Computed properties of TiVC (I-42d)

The starting structure is a calculated one from the Alexandria database (agm005652569).

Method
r2SCAN: meta-GGA DFT (our DFT code), gave the structure
HSE06: hybrid DFT (our DFT code), relaxed for itself
PBEsol: plane-wave DFT (our DFT code), relaxed for itself
PET-MAD-S 1.6: machine-learned potential, relaxed for itself

Computing times, on virtual CPUs of a shared Intel Xeon server
Method | k-points | One run
r2SCAN (our DFT code) | 7×7×7 | 2.3 min on 1 CPU
r2SCAN (GPAW) | 7×7×7 | not given
PBEsol (our DFT code) | 7×7×7 | 61 s on 1 CPU
mBEEF (VASP) | 7×7×7 | not given
r2SCAN+SOC (our DFT code) | 7×7×7 | 2.9 min on 2 CPUs
HSE06 (our DFT code) | 7×7×7 | 2.1 min on 8 CPUs
HSE12s (our DFT code) | 7×7×7 | 2.7 min on 8 CPUs
PET-MAD-S 1.6 | n/a | under 1 s on 1 CPU
One run is the wall time to compute the 12-atom cell from scratch, at fixed geometry with those k-points, plus any analysis of its bands, orbitals and charges, which differs between methods.

The formation energy's elemental references include diamond-cubic C. HSE06 tends to make a metal's bands too wide and its moments too large, so a GGA is often nearer to measurement. The density of states is a broadened average over interpolated bands, and can be 20% or more from the value at the Fermi level itself.

Structure
The crystal is tetragonal, I-42d (No. 122), with a = 6.899 Å, c = 6.049 Å. Its sites are C 8d (0.262, 1/4, 0.125); Ti 8d (0.042, 3/4, 0.125); V 8d (1/4, 0.054, 0.375).

Stability
At 0 K, PET-MAD-S 1.6 finds no imaginary vibration at the zone centre.

Properties
Formation energy (eV/atom): r2SCAN gives −0.671, HSE06 gives −0.684, PBEsol gives −0.614, PET-MAD-S 1.6 gives −0.667
Volume per atom (Å³): r2SCAN gives 12.00, HSE06 gives 11.74, PBEsol gives 11.77, PET-MAD-S 1.6 gives 12.00
Bulk modulus (GPa): PBEsol gives 226, PET-MAD-S 1.6 gives 209
Density of states within 0.4 eV of E_F (states/eV per atom): r2SCAN gives 0.52, HSE06 gives 0.37, PBEsol gives 0.56

It has no band gap in r2SCAN, and the states at the Fermi level are mainly V d and Ti d. It has none in HSE06 or HSE12s either.